Crystal record: Ca4BiTe2Br (Cccm)

This crystal was derived from Ca4BiTe2Br (I4/mmm) by rearranging the Te and Bi atoms into a pattern of space group Cccm.

The geometry is from HSE06 (VASP, 450 eV cutoff) under symmetry constraints. Values from r2SCAN (VASP) and the machine-learned potential PET-OMat-S+D3(BJ) follow a separate relaxation.

Computing times, on virtual CPUs of a shared Intel Xeon server
Method | k-points | One run
HSE06 (VASP) | 2×2×2 | 5.9 min on 12 CPUs
r2SCAN (VASP) | 4×4×3 | 3.9 min on 4 CPUs
r2SCANh (VASP) | 2×2×2 | 3.5 min on 16 CPUs
PET-OMat-S+D3(BJ) | n/a | under 1 s on 1 CPU
One run is the wall time to compute the 16-atom cell from scratch, at fixed geometry with those k-points, plus any analysis of its bands, orbitals and charges, which differs between methods. Semilocal runs correct the energies, forces and stresses of HSE06 (VASP) for a coarse k-mesh, and a single run's time leaves them out.

Spin-orbit coupling is left out of the properties listed below, though the crystal holds Bi and Te. The formation energy's elemental references include the Br2 molecule. The HSE06 k-mesh is coarse, which can put its gap about 0.05 eV off.

Property | Method and value
Band gap (eV) | HSE06 gives 1.09, r2SCAN gives 0.75
Formation energy (eV/atom) | HSE06 gives −1.625, r2SCAN gives −1.726, PET-OMat-S+D3(BJ) gives −1.537
Volume per atom (Å³) | HSE06 gives 32.45, r2SCAN gives 32.37, PET-OMat-S+D3(BJ) gives 31.06
Bulk modulus (GPa) | PET-OMat-S+D3(BJ) gives 38

In HSE06 the gap is direct in this ordered cell; the valence edge is mainly Bi p; the conduction edge is mainly Ca d. PBEsol in the program VASP disagrees on the band gap, giving 0.28 eV.

At 0 K, PET-OMat-S+D3(BJ) finds no imaginary vibration at the zone centre. In HSE06 another ordering, of space group I4/mmm, lies 19 meV/atom lower.

data_Ca4BiTe2Br
_symmetry_space_group_name_H-M 'Cccm'
_symmetry_Int_Tables_number 66
_cell_length_a 9.033
_cell_length_b 12.693
_cell_length_c 9.056
_cell_angle_alpha 90
_cell_angle_beta 90
_cell_angle_gamma 90
loop_
_atom_site_label
_atom_site_fract_x
_atom_site_fract_y
_atom_site_fract_z
Ca1 0 0.2454 0.25
Ca2 0.2426 0.0034 0
Br1 0.25 0.75 0
Te1 0 0.5 0.25
Bi1 0 0 0.25
Te2 0.25 0.25 0